Tetragonal LaGa2Sb from first principles

This crystal was derived from LaSn2Sb (P4/mmm) by replacing Sn by Ga.

We optimised the atoms and lattice with plane-wave r2SCAN in our DFT code, keeping the symmetry. For comparison we relaxed it with the hybrid HSE06 (our DFT code), PBEsol (our DFT code) and the machine-learned potential MACE-MPA-0.

Computing times, on virtual CPUs of a shared AMD EPYC server
Method | k-points | One run
r2SCAN (our DFT code) | 8×8×8 | 38 s on 1 CPU
r2SCAN (GPAW) | 8×8×8 | not given
PBEsol (our DFT code) | 8×8×8 | 26 s on 1 CPU
MS-B86bl (VASP) | 8×8×8 | not given
r2SCAN+SOC (our DFT code) | 8×8×8 | 64 s on 1 CPU
HSE06 (our DFT code) | 7×7×7 | 32 s on 4 CPUs
HSE12s (our DFT code) | 7×7×7 | 34 s on 4 CPUs
MACE-MPA-0 | n/a | under 1 s on 1 CPU
One run is the wall time to compute the 4-atom cell from scratch, at fixed geometry with those k-points, plus any analysis of its bands, orbitals and charges, which differs between methods.

A machine-learned potential finds that this structure, once disturbed, distorts and gains at least 7 meV per atom. The Fermi velocity is from interpolated bands, which at times puts it 10 to 20% too low. HSE06 tends to make a metal's bands too wide and its moments too large, so a GGA is often nearer to measurement. The density of states is a broadened average over interpolated bands, and can be 20% or more from the value at the Fermi level itself.

The crystal is tetragonal (P4/mmm). Its primitive cell in extended XYZ format, in Å:
4
Lattice="4.635 0 0 0 4.635 0 0 0 4.5035" pbc="T T T"
Ga 0 2.318 2.252
Ga 2.318 0 2.252
Sb 2.318 2.318 0
La 0 0 0

At 0 K, HSE06 finds it unstable, with imaginary vibration at the zone centre (down to 66i cm⁻¹).

Formation energy (eV/atom): r2SCAN gives −0.600, HSE06 gives −0.645, PBEsol gives −0.615, MACE-MPA-0 gives −0.606
Volume per atom (Å³): r2SCAN gives 24.19, HSE06 gives 24.10, PBEsol gives 23.14, MACE-MPA-0 gives 24.68
Bulk modulus (GPa): HSE06 gives 59, PBEsol gives 65, MACE-MPA-0 gives 55
Density of states at E_F (states/eV per atom): r2SCAN gives 0.39, HSE06 gives 0.32, PBEsol gives 0.41
Shear modulus (GPa): PBEsol gives 41, MACE-MPA-0 gives 24
Debye temperature from elasticity (K): PBEsol gives 276, MACE-MPA-0 gives 215
Mean Fermi velocity (10⁵ m/s): r2SCAN gives 6.3, HSE06 gives 6.4, PBEsol gives 5.9

It has no band gap in r2SCAN. It has none in HSE06 or HSE12s either. With 11×11×10 k-points in place of 8×8×8, r2SCAN gives a mean Fermi velocity of 6.9 × 10⁵ m/s.